Relaxed structures: Cs4HgCdTe2

Biaxial strain was applied to Cs4HgCdTe2 in the (0001) plane. Positive strain is tensile. Indices refer to the conventional cell of the ordered crystal (R-3m). On the cubic axes of the simpler crystal in which Cd and Hg aren't told apart, (0001) is of the type {111}. The atoms and the rest of the lattice relaxed, so that the only stress is the imposed one.

Cs4HgCdTe2 (R-3m), -2% biaxial strain in the (0001) plane, relaxed in PBE (VASP):
{"group": "R-3m", "cell": {"a": 6.33, "c": 31.987}, "sites": [["Cd", "3b", 0, 0, 0.5], ["Cs", "6c", 0, 0, 0.1247], ["Cs", "6c", 0, 0, 0.3746], ["Hg", "3a", 0, 0, 0], ["Te", "6c", 0, 0, 0.2499]]}

Cs4HgCdTe2 (R-3m), -1% biaxial strain in the (0001) plane, relaxed in PBE (VASP):
{"group": "R-3m", "cell": {"a": 6.394, "c": 31.8}, "sites": [["Cd", "3b", 0, 0, 0.5], ["Cs", "6c", 0, 0, 0.1247], ["Cs", "6c", 0, 0, 0.3746], ["Hg", "3a", 0, 0, 0], ["Te", "6c", 0, 0, 0.2499]]}

Cs4HgCdTe2 (R-3m), +1% biaxial strain in the (0001) plane, relaxed in PBE (VASP):
{"group": "R-3m", "cell": {"a": 6.523, "c": 31.492}, "sites": [["Cd", "3b", 0, 0, 0.5], ["Cs", "6c", 0, 0, 0.1246], ["Cs", "6c", 0, 0, 0.3746], ["Hg", "3a", 0, 0, 0], ["Te", "6c", 0, 0, 0.2499]]}

Cs4HgCdTe2 (R-3m), +2% biaxial strain in the (0001) plane, relaxed in PBE (VASP):
{"group": "R-3m", "cell": {"a": 6.588, "c": 31.366}, "sites": [["Cd", "3b", 0, 0, 0.5], ["Cs", "6c", 0, 0, 0.1247], ["Cs", "6c", 0, 0, 0.3746], ["Hg", "3a", 0, 0, 0], ["Te", "6c", 0, 0, 0.2498]]}

Cs4HgCdTe2 (R-3m), +2% biaxial strain in the (0001) plane, other dimensions held, relaxed in PBE (VASP):
{"group": "R-3m", "cell": {"a": 6.588, "c": 31.637}, "sites": [["Cd", "3b", 0, 0, 0.5], ["Cs", "6c", 0, 0, 0.1247], ["Cs", "6c", 0, 0, 0.3746], ["Hg", "3a", 0, 0, 0], ["Te", "6c", 0, 0, 0.2499]]}
